Relaxed structures: RhBi

The outermost plane of Bi on both faces of a (10-10) film of RhBi was replaced by Mg, Zn or Sn. The film has 8 atoms in its cell. They relaxed, at the in-plane lattice that an earlier step gave it.

A (10-10) film of RhBi, about 7 Å thick, relaxed in PBE (Quantum ESPRESSO):
8
Lattice="4.1742 0 0 0 5.7187 0 0 0 19.0302" pbc="T T F"
Bi 0 1.43 6.627
Rh 2.087 0.073 7.9
Rh 2.087 2.787 7.9
Bi 0 4.289 8.731
Bi 2.087 1.43 10.299
Rh 0 2.932 11.13
Rh 0 5.646 11.13
Bi 2.087 4.289 12.403

A (10-10) film of RhBi, about 7 Å thick, with Mg for the outermost Bi, relaxed in PBE (Quantum ESPRESSO):
8
Lattice="4.1742 0 0 0 5.7187 0 0 0 18.7308" pbc="T T F"
Mg 0 1.43 6.84
Rh 2.087 0.032 7.735
Rh 2.087 2.827 7.735
Bi 0 4.289 8.669
Bi 2.087 1.43 10.062
Rh 0 2.892 10.996
Rh 0 5.686 10.996
Mg 2.087 4.289 11.89

A (10-10) film of RhBi, about 7 Å thick, with Zn for the outermost Bi, relaxed in PBE (Quantum ESPRESSO):
8
Lattice="4.1742 0 0 0 5.7187 0 0 0 18.7308" pbc="T T F"
Zn 0 1.43 7.135
Rh 2.087 0.029 7.694
Rh 2.087 2.83 7.694
Bi 0 4.289 8.694
Bi 2.087 1.43 10.036
Rh 0 2.889 11.037
Rh 0 5.689 11.037
Zn 2.087 4.289 11.595

A (10-10) film of RhBi, about 7 Å thick, with Sn for the outermost Bi, relaxed in PBE (Quantum ESPRESSO):
8
Lattice="4.1742 0 0 0 5.7187 0 0 0 18.7308" pbc="T T F"
Sn 0 1.43 6.76
Rh 2.087 0.015 7.611
Rh 2.087 2.845 7.611
Bi 0 4.289 8.735
Bi 2.087 1.43 9.996
Rh 0 2.874 11.12
Rh 0 5.704 11.12
Sn 2.087 4.289 11.971
